Relaxed structures: BaCuTe2

In BaCuTe2, every Cu atom was replaced by Pd or Cd. Each began in the structure of BaCuTe2, and the atoms and the lattice relaxed within its symmetry.

BaCuTe2 (I-4m2), relaxed in WC (GPAW):
{"group": "I-4m2", "cell": {"a": 4.459, "c": 11.752}, "sites": [["Ba", "2a", 0, 0, 0], ["Cu", "2d", 0, 0.5, 0.75], ["Te", "4e", 0, 0, 0.3575]]}

BaCuTe2 (I-4m2), relaxed in r2SCAN (our DFT code):
{"group": "I-4m2", "cell": {"a": 4.499, "c": 12.051}, "sites": [["Ba", "2a", 0, 0, 0], ["Cu", "2d", 0, 0.5, 0.75], ["Te", "4e", 0, 0, 0.3567]]}

BaCuTe2 (I-4m2), relaxed in SCAN+rVV10 (VASP):
{"group": "I-4m2", "cell": {"a": 4.483, "c": 11.759}, "sites": [["Ba", "2a", 0, 0, 0], ["Cu", "2d", 0, 0.5, 0.75], ["Te", "4e", 0, 0, 0.3569]]}

BaPdTe2 (I-4m2), relaxed in WC (GPAW):
{"group": "I-4m2", "cell": {"a": 4.671, "c": 10.959}, "sites": [["Ba", "2a", 0, 0, 0], ["Pd", "2d", 0, 0.5, 0.75], ["Te", "4e", 0, 0, 0.3582]]}

BaPdTe2 (I-4m2), relaxed in r2SCAN (our DFT code):
{"group": "I-4m2", "cell": {"a": 4.731, "c": 11.102}, "sites": [["Ba", "2a", 0, 0, 0], ["Pd", "2d", 0, 0.5, 0.75], ["Te", "4e", 0, 0, 0.3579]]}

BaPdTe2 (I-4m2), relaxed in SCAN+rVV10 (VASP):
{"group": "I-4m2", "cell": {"a": 4.687, "c": 10.947}, "sites": [["Ba", "2a", 0, 0, 0], ["Pd", "2d", 0, 0.5, 0.75], ["Te", "4e", 0, 0, 0.3579]]}

BaCdTe2 (I-4m2), relaxed in WC (GPAW):
{"group": "I-4m2", "cell": {"a": 4.341, "c": 14.711}, "sites": [["Ba", "2a", 0, 0, 0], ["Cd", "2d", 0, 0.5, 0.75], ["Te", "4e", 0, 0, 0.3723]]}

BaCdTe2 (I-4m2), relaxed in r2SCAN (our DFT code):
{"group": "I-4m2", "cell": {"a": 4.395, "c": 15.024}, "sites": [["Ba", "2a", 0, 0, 0], ["Cd", "2d", 0, 0.5, 0.75], ["Te", "4e", 0, 0, 0.3711]]}

BaCdTe2 (I-4m2), relaxed in SCAN+rVV10 (VASP):
{"group": "I-4m2", "cell": {"a": 4.374, "c": 14.866}, "sites": [["Ba", "2a", 0, 0, 0], ["Cd", "2d", 0, 0.5, 0.75], ["Te", "4e", 0, 0, 0.3711]]}

BaCdTe2 (I-4m2), held on the lattice of BaCuTe2, relaxed in PBEsol (our DFT code):
{"group": "I-4m2", "cell": {"a": 4.446, "c": 11.731}, "sites": [["Ba", "2a", 0, 0, 0], ["Cd", "2d", 0, 0.5, 0.75], ["Te", "4e", 0, 0, 0.3699]]}

BaCdTe2 (I-4m2), held on the lattice of BaCuTe2, relaxed in WC (GPAW):
{"group": "I-4m2", "cell": {"a": 4.459, "c": 11.751}, "sites": [["Ba", "2a", 0, 0, 0], ["Cd", "2d", 0, 0.5, 0.75], ["Te", "4e", 0, 0, 0.3694]]}

BaCdTe2 (I-4m2), held on the lattice of BaCuTe2, relaxed in r2SCAN (our DFT code):
{"group": "I-4m2", "cell": {"a": 4.498, "c": 12.051}, "sites": [["Ba", "2a", 0, 0, 0], ["Cd", "2d", 0, 0.5, 0.75], ["Te", "4e", 0, 0, 0.3678]]}

BaCdTe2 (I-4m2), held on the lattice of BaCuTe2, relaxed in SCAN+rVV10 (VASP):
{"group": "I-4m2", "cell": {"a": 4.483, "c": 11.761}, "sites": [["Ba", "2a", 0, 0, 0], ["Cd", "2d", 0, 0.5, 0.75], ["Te", "4e", 0, 0, 0.3684]]}
